Relaxed structures: BeZnSe2

Biaxial strain was applied to BeZnSe2 in the (0001) plane. Positive strain is tensile. Indices refer to the conventional cell of the ordered crystal (R3m). On the cubic axes of the simpler crystal in which Be and Zn aren't told apart, (0001) is of the type {111}. The atoms and the rest of the lattice relaxed, so that the only stress is the imposed one.

BeZnSe2 (R3m), relaxed in WC (GPAW):
{"group": "R3m", "cell": {"a": 3.81, "c": 18.744}, "sites": [["Be", "3a", 0, 0, 0.0001], ["Se", "3a", 0, 0, 0.3693], ["Se", "3a", 0, 0, 0.8819], ["Zn", "3a", 0, 0, 0.4987]]}

BeZnSe2 (R3m), +0.5% biaxial strain in the (0001) plane, relaxed in WC (GPAW):
{"group": "R3m", "cell": {"a": 3.829, "c": 18.693}, "sites": [["Be", "3a", 0, 0, 0.9998], ["Se", "3a", 0, 0, 0.1183], ["Se", "3a", 0, 0, 0.6308], ["Zn", "3a", 0, 0, 0.501]]}

BeZnSe2 (R3m), +1% biaxial strain in the (0001) plane, relaxed in WC (GPAW):
{"group": "R3m", "cell": {"a": 3.848, "c": 18.642}, "sites": [["Be", "3a", 0, 0, 0.9997], ["Se", "3a", 0, 0, 0.1186], ["Se", "3a", 0, 0, 0.6309], ["Zn", "3a", 0, 0, 0.5007]]}

BeZnSe2 (R3m), +1.5% biaxial strain in the (0001) plane, relaxed in WC (GPAW):
{"group": "R3m", "cell": {"a": 3.867, "c": 18.591}, "sites": [["Be", "3a", 0, 0, 0.0003], ["Se", "3a", 0, 0, 0.3689], ["Se", "3a", 0, 0, 0.8812], ["Zn", "3a", 0, 0, 0.4996]]}

BeZnSe2 (R3m), +1.5% biaxial strain in the (0001) plane, other dimensions held, relaxed in WC (GPAW):
{"group": "R3m", "cell": {"a": 3.867, "c": 18.744}, "sites": [["Be", "3a", 0, 0, 0.0001], ["Se", "3a", 0, 0, 0.3692], ["Se", "3a", 0, 0, 0.8814], ["Zn", "3a", 0, 0, 0.4994]]}
